Relaxed structures: Mo3S2Se4

In Mo3S2Se4, a fraction x of the S atoms was replaced by Te. Every composition used one cell of 9 atoms with 2 of these sites, and the atoms and the lattice relaxed.

Mo3TeSSe4 (Cm), relaxed in r2SCAN+D3(BJ) (VASP):
{"group": "Cm", "cell": {"a": 13.355, "b": 3.322, "c": 10.175, "beta": 123.05}, "sites": [["Mo", "2a", 0.0599, 0.5, 0.116], ["Mo", "2a", 0.221, 0, 0.447], ["Mo", "2a", 0.3846, 0.5, 0.7706], ["S", "2a", 0.3752, 0.5, 0.5288], ["Se", "2a", 0.1599, 0.5, 0.5796], ["Se", "2a", 0.2281, 0, 0.2045], ["Se", "2a", 0.337, 0, 0.9156], ["Se", "2a", 0.4987, 0.5, 0.2475], ["Te", "2a", 0.0702, 0.5, 0.8568]]}

Mo3TeSSe4 (Cm), relaxed in rev-vdW-DF2 (VASP):
{"group": "Cm", "cell": {"a": 13.36, "b": 3.323, "c": 10.174, "beta": 123.06}, "sites": [["Mo", "2a", 0.1155, 0, 0.2293], ["Mo", "2a", 0.2788, 0.5, 0.5529], ["Mo", "2a", 0.44, 0, 0.8841], ["S", "2a", 0.1237, 0, 0.4713], ["Se", "2a", 0.0024, 0, 0.7522], ["Se", "2a", 0.1643, 0.5, 0.0839], ["Se", "2a", 0.2705, 0.5, 0.7959], ["Se", "2a", 0.3413, 0, 0.4203], ["Te", "2a", 0.4288, 0, 0.1438]]}

Mo3Te2Se4 (Cm), relaxed in r2SCAN+D3(BJ) (VASP):
{"group": "Cm", "cell": {"a": 13.565, "b": 3.383, "c": 10.313, "beta": 122.6}, "sites": [["Mo", "2a", 0.1128, 0, 0.221], ["Mo", "2a", 0.2846, 0.5, 0.559], ["Mo", "2a", 0.4467, 0, 0.8841], ["Se", "2a", 0.004, 0, 0.752], ["Se", "2a", 0.1643, 0.5, 0.0836], ["Se", "2a", 0.2844, 0.5, 0.8033], ["Se", "2a", 0.3319, 0, 0.4172], ["Te", "2a", 0.1049, 0, 0.4784], ["Te", "2a", 0.4318, 0, 0.135]]}

Mo3Te2Se4 (Cm), relaxed in rev-vdW-DF2 (VASP):
{"group": "Cm", "cell": {"a": 13.559, "b": 3.385, "c": 10.312, "beta": 122.57}, "sites": [["Mo", "2a", 0.0534, 0.5, 0.1159], ["Mo", "2a", 0.2153, 0, 0.4411], ["Mo", "2a", 0.3872, 0.5, 0.779], ["Se", "2a", 0.1667, 0.5, 0.5833], ["Se", "2a", 0.217, 0, 0.1964], ["Se", "2a", 0.3344, 0, 0.9167], ["Se", "2a", 0.4947, 0.5, 0.2482], ["Te", "2a", 0.0695, 0.5, 0.8646], ["Te", "2a", 0.3963, 0.5, 0.5211]]}
